Relaxed structures: Ru4GeSi3

Films of Ru4GeSi3 with (110) faces were cut to different thicknesses. Each has the bulk's composition, and bare surfaces. The in-plane lattice was held at the bulk's, and all atoms relaxed.

The (110) surface of Ru4GeSi3 (P4/mmm), 4.1 Å film, relaxed in r2SCAN:
16
Lattice="11.7837 0 0 0 4.1505 0 0 0 15.0717" pbc="T T F"
Ge 0 0 6.4
Ru 1.511 2.075 6.537
Ru 4.431 2.075 6.539
Ru 7.352 2.075 6.539
Ru 10.273 2.075 6.537
Si 2.961 0 6.586
Si 5.892 0 6.576
Si 8.823 0 6.586
Ru 1.511 0 8.535
Ru 4.431 0 8.533
Ru 7.352 0 8.533
Ru 10.273 0 8.535
Si 2.961 2.075 8.486
Si 5.892 2.075 8.496
Si 8.823 2.075 8.486
Ge 0 2.075 8.672

The (110) surface of Ru4GeSi3 (P4/mmm), 4.1 Å film, relaxed in PBEsol:
16
Lattice="11.7606 0 0 0 4.1445 0 0 0 15.0717" pbc="T T F"
Ge 0 0 6.395
Ru 1.507 2.072 6.541
Ru 4.422 2.072 6.543
Ru 7.339 2.072 6.543
Ru 10.253 2.072 6.541
Si 2.955 0 6.569
Si 5.88 0 6.562
Si 8.806 0 6.569
Ru 1.507 0 8.53
Ru 4.422 0 8.529
Ru 7.339 0 8.529
Ru 10.253 0 8.53
Si 2.955 2.072 8.503
Si 5.88 2.072 8.51
Si 8.806 2.072 8.503
Ge 0 2.072 8.677

The (110) surface of Ru4GeSi3 (P4/mmm), 6.2 Å film, relaxed in r2SCAN:
24
Lattice="11.7837 0 0 0 4.1505 0 0 0 17.1434" pbc="T T F"
Ge 0 0 6.176
Si 2.926 0 6.538
Si 5.892 0 6.534
Si 8.858 0 6.538
Ru 1.498 2.075 6.58
Ru 4.423 2.075 6.615
Ru 7.361 2.075 6.615
Ru 10.286 2.075 6.58
Ru 1.551 0 8.572
Ru 4.449 0 8.572
Ru 7.335 0 8.572
Ru 10.232 0 8.572
Ge 0 2.075 8.572
Si 2.958 2.075 8.572
Si 5.892 2.075 8.572
Si 8.826 2.075 8.572
Ru 4.423 2.075 10.528
Ru 7.361 2.075 10.528
Si 2.926 0 10.606
Si 5.892 0 10.61
Si 8.858 0 10.606
Ru 1.498 2.075 10.563
Ru 10.286 2.075 10.563
Ge 0 0 10.967

The (110) surface of Ru4GeSi3 (P4/mmm), 6.2 Å film, relaxed in PBEsol:
24
Lattice="11.7606 0 0 0 4.1445 0 0 0 17.1434" pbc="T T F"
Ge 0 0 6.203
Si 2.929 0 6.528
Si 5.88 0 6.524
Si 8.831 0 6.528
Ru 1.495 2.072 6.586
Ru 4.414 2.072 6.618
Ru 7.347 2.072 6.618
Ru 10.266 2.072 6.586
Ru 1.549 0 8.572
Ru 4.441 0 8.572
Ru 7.32 0 8.572
Ru 10.212 0 8.572
Ge 0 2.072 8.572
Si 2.952 2.072 8.572
Si 5.88 2.072 8.572
Si 8.808 2.072 8.572
Ru 4.414 2.072 10.525
Ru 7.347 2.072 10.525
Si 2.929 0 10.616
Si 5.88 0 10.62
Si 8.831 0 10.616
Ru 1.495 2.072 10.558
Ru 10.266 2.072 10.558
Ge 0 0 10.94

The (110) surface of Ru4GeSi3 (P4/mmm), 8.3 Å film, relaxed in r2SCAN:
32
Lattice="11.7837 0 0 0 4.1505 0 0 0 19.2151" pbc="T T F"
Ge 0 0 6.184
Si 2.957 0 6.523
Si 5.892 0 6.54
Si 8.826 0 6.523
Ru 1.521 2.075 6.541
Ru 10.263 2.075 6.541
Ru 4.429 2.075 6.613
Ru 7.355 2.075 6.613
Ge 0 2.075 8.486
Si 2.953 2.075 8.539
Si 5.892 2.075 8.544
Si 8.831 2.075 8.539
Ru 1.549 0 8.6
Ru 4.444 0 8.628
Ru 7.339 0 8.628
Ru 10.235 0 8.6
Ru 1.549 2.075 10.615
Ru 4.444 2.075 10.587
Ru 7.339 2.075 10.587
Ru 10.235 2.075 10.615
Ge 0 0 10.729
Si 2.953 0 10.676
Si 5.892 0 10.672
Si 8.831 0 10.676
Ru 4.429 0 12.602
Ru 7.355 0 12.602
Ru 1.521 0 12.675
Ru 10.263 0 12.675
Si 2.957 2.075 12.693
Si 5.892 2.075 12.675
Si 8.826 2.075 12.693
Ge 0 2.075 13.032

The (110) surface of Ru4GeSi3 (P4/mmm), 8.3 Å film, relaxed in PBEsol:
32
Lattice="11.7606 0 0 0 4.1445 0 0 0 19.2151" pbc="T T F"
Ge 0 0 6.223
Si 2.959 0 6.515
Si 5.88 0 6.529
Si 8.802 0 6.515
Ru 1.52 2.072 6.549
Ru 10.241 2.072 6.549
Ru 4.421 2.072 6.617
Ru 7.339 2.072 6.617
Ge 0 2.072 8.5
Si 2.947 2.072 8.545
Si 5.88 2.072 8.549
Si 8.813 2.072 8.545
Ru 1.541 0 8.599
Ru 4.434 0 8.629
Ru 7.326 0 8.629
Ru 10.219 0 8.599
Ru 1.541 2.072 10.616
Ru 4.434 2.072 10.586
Ru 7.326 2.072 10.586
Ru 10.219 2.072 10.616
Ge 0 0 10.715
Si 2.947 0 10.67
Si 5.88 0 10.666
Si 8.813 0 10.67
Ru 4.421 0 12.598
Ru 7.339 0 12.598
Ru 1.52 0 12.666
Ru 10.241 0 12.666
Si 2.959 2.072 12.7
Si 5.88 2.072 12.686
Si 8.802 2.072 12.7
Ge 0 2.072 12.992

The (110) surface of Ru4GeSi3 (P4/mmm), 10.4 Å film, relaxed in r2SCAN:
40
Lattice="11.7837 0 0 0 4.1505 0 0 0 21.2868" pbc="T T F"
Ge 0 0 6.136
Si 2.952 0 6.512
Si 5.892 0 6.537
Si 8.831 0 6.512
Ru 1.515 2.075 6.552
Ru 4.43 2.075 6.625
Ru 7.354 2.075 6.625
Ru 10.269 2.075 6.552
Ge 0 2.075 8.489
Si 2.962 2.075 8.542
Si 8.822 2.075 8.542
Ru 1.549 0 8.607
Ru 4.444 0 8.636
Ru 7.339 0 8.636
Ru 10.235 0 8.607
Si 5.892 2.075 8.565
Ge 0 0 10.643
Si 2.956 0 10.643
Si 5.892 0 10.643
Si 8.828 0 10.643
Ru 1.548 2.075 10.643
Ru 4.439 2.075 10.643
Ru 7.345 2.075 10.643
Ru 10.236 2.075 10.643
Ru 1.549 0 12.68
Ru 4.444 0 12.651
Ru 7.339 0 12.651
Ru 10.235 0 12.68
Si 2.962 2.075 12.745
Si 5.892 2.075 12.722
Si 8.822 2.075 12.745
Ge 0 2.075 12.797
Ru 1.515 2.075 14.735
Ru 4.43 2.075 14.662
Ru 7.354 2.075 14.662
Ru 10.269 2.075 14.735
Si 2.952 0 14.775
Si 5.892 0 14.75
Si 8.831 0 14.775
Ge 0 0 15.15

The (110) surface of Ru4GeSi3 (P4/mmm), 10.4 Å film, relaxed in PBEsol:
40
Lattice="11.7606 0 0 0 4.1445 0 0 0 21.2868" pbc="T T F"
Ge 0 0 6.183
Si 2.957 0 6.508
Si 5.88 0 6.526
Si 8.803 0 6.508
Ru 1.515 2.072 6.561
Ru 4.424 2.072 6.632
Ru 7.337 2.072 6.632
Ru 10.246 2.072 6.561
Ge 0 2.072 8.501
Si 2.956 2.072 8.548
Si 8.805 2.072 8.548
Ru 1.54 0 8.606
Ru 4.434 0 8.639
Ru 7.327 0 8.639
Ru 10.22 0 8.606
Si 5.88 2.072 8.571
Ge 0 0 10.643
Si 2.95 0 10.643
Si 5.88 0 10.643
Si 8.81 0 10.643
Ru 1.54 2.072 10.643
Ru 4.428 2.072 10.643
Ru 7.333 2.072 10.643
Ru 10.221 2.072 10.643
Ru 4.434 0 12.648
Ru 7.327 0 12.648
Ru 1.54 0 12.68
Ru 10.22 0 12.68
Si 2.956 2.072 12.739
Si 5.88 2.072 12.716
Si 8.805 2.072 12.739
Ge 0 2.072 12.786
Ru 1.515 2.072 14.726
Ru 4.424 2.072 14.655
Ru 7.337 2.072 14.655
Ru 10.246 2.072 14.726
Si 2.957 0 14.779
Si 5.88 0 14.761
Si 8.803 0 14.779
Ge 0 0 15.104
